Sc3AlIn2F14 (Imm2)

This crystal was modelled from Sc2InF7 (Cmmm) by replacing 25% of the Sc by Lu in an ordered pattern, then replacing Lu by Al.

How was it computed?
We optimised the atoms and lattice with plane-wave r2SCAN in VASP, keeping the symmetry. We then ran the hybrid HSE06 (VASP) on the result. For comparison we relaxed it with PBEsol (GPAW).

Computing times, on virtual CPUs of a shared Intel Xeon server
Method | k-points | One run
r2SCAN (VASP) | 4×4×4 | not given
PBEsol (GPAW) | 4×4×4 | 3.9 min on 8 CPUs
HSE06 (VASP) | 2×2×2 | not given
N12-SX (VASP) | 2×2×2 | not given
HSE06+BSE (VASP) | 4×4×4 | not given
One run is the wall time to compute the 20-atom cell from scratch, at fixed geometry with those k-points, plus any analysis of its bands, orbitals and charges, which differs between methods. The time of a method with +BSE in its name includes its semilocal bands and screening, but not the run whose gap it borrows.

A machine-learned potential finds that this structure, once disturbed, distorts and gains at least 24 meV per atom. Optical values are for the mean permittivity over polarisations, from direct transitions, broadened by 0.1 eV or more, and lack excitons, local fields and phonons. They have a k-mesh of their own (6×6×6), which can leave them a few per cent off. For HSE06 they come from the transitions of r2SCAN, all moved by the difference between the direct gaps, which can jump by a few tenths of an eV where that gap changes its k-point or its bands. The onset of absorption is not the band gap. In tests on known crystals, it was typically 23% too low in PBEsol and 8% too low in r2SCAN, but 9% too high with the hybrid HSE06.

Where are the atoms?
Orthorhombic, Imm2 (No. 44), with a = 6.434 Å, b = 7.950 Å, c = 10.656 Å
F 2a (0, 0, 0.0016), 2b (1/2, 0, 0.4879), 4d (0, 0.269, 0.8042), 4d (0, 0.251, 0.1961), 4c (0.319, 0, 0.1535), 4c (0.187, 0, 0.6436), 4c (0.311, 0, 0.8512), 4c (0.204, 0, 0.3536)
Al 2b (1/2, 0, 0.3117)
Sc 2a (0, 0, 0.8093), 2b (0, 1/2, 0.1824), 2a (0, 0, 0.1966)
In 4d (0, 0.258, 0.5030)

What does the calculation predict?
Property | Method and value
Band gap (eV) | r2SCAN gives 3.54, HSE06 gives 4.62, PBEsol gives 3.30
Formation energy (eV/atom) | r2SCAN gives −3.644, PBEsol gives −3.343
Volume per atom (Å³) | r2SCAN gives 13.63, PBEsol gives 13.48
Onset of strong absorption (10 per μm), in eV | r2SCAN gives 4.61, HSE06 gives 5.65, PBEsol gives 4.29

In r2SCAN the gap is indirect; the valence edge is mainly In s and F p; the conduction edge is mainly Sc d. Excitons were added by the Bethe-Salpeter equation (HSE06+BSE, in VASP), on PBEsol bands moved rigidly to the gap of HSE06. In tests, such excitons' binding energies lay up to 35% above those of published calculations. The ions are held still. In a polar crystal their screening weakens the real binding, at times severalfold if it is well under 1 eV. The equation's k-mesh and limited bands can put its refractive index 5% off, or 10% near the absorption edge. HSE06's gap is often 1 to 3 eV too narrow in a wide-gap crystal, and about 1 eV in a thin film, which puts the excitons too low by as much, and an index up to 15% too high. In HSE06+BSE, the lowest direct exciton's binding energy is 1.06 eV and the mean refractive index at 589 nm is 1.81. The binding energy counts from the smallest direct gap, and that exciton is dark or weak.

What is known of its stability?
At 0 K, the machine-learned potential PET-MAD-S 1.6 finds it unstable, with imaginary vibration at the zone centre (down to 40i cm⁻¹).